Relaxed structures: CeO

In CeO, every Ce atom was replaced by Ti, Mn or La. Each began in the structure of CeO, and the atoms and the lattice relaxed within its symmetry.

CeO (Fm-3m), relaxed in PBE (GPAW):
{"group": "Fm-3m", "cell": {"a": 4.997}, "sites": [["Ce", "4a", 0, 0, 0], ["O", "4b", 0, 0, 0.5]]}

TiO (Fm-3m), unstable to distortion according to a learned potential, relaxed in PBEsol (VASP):
{"group": "Fm-3m", "cell": {"a": 4.229}, "sites": [["O", "4b", 0, 0, 0.5], ["Ti", "4a", 0, 0, 0]]}

MnO (Fm-3m), spin-polarized, not the ground state, relaxed in PBEsol (VASP):
{"group": "Fm-3m", "cell": {"a": 4.339}, "sites": [["Mn", "4a", 0, 0, 0], ["O", "4b", 0, 0, 0.5]]}

LaO (Fm-3m), relaxed in PBE (GPAW):
{"group": "Fm-3m", "cell": {"a": 5.168}, "sites": [["La", "4a", 0, 0, 0], ["O", "4b", 0, 0, 0.5]]}

LaO (Fm-3m), held on the lattice of CeO, relaxed in PBEsol (VASP):
{"group": "Fm-3m", "cell": {"a": 4.914}, "sites": [["La", "4a", 0, 0, 0], ["O", "4b", 0, 0, 0.5]]}

LaO (Fm-3m), held on the lattice of CeO, relaxed in PBE (GPAW):
{"group": "Fm-3m", "cell": {"a": 4.997}, "sites": [["La", "4a", 0, 0, 0], ["O", "4b", 0, 0, 0.5]]}

LaO (Fm-3m), held on the lattice of CeO, relaxed in r2SCAN (VASP):
{"group": "Fm-3m", "cell": {"a": 4.965}, "sites": [["La", "4a", 0, 0, 0], ["O", "4b", 0, 0, 0.5]]}
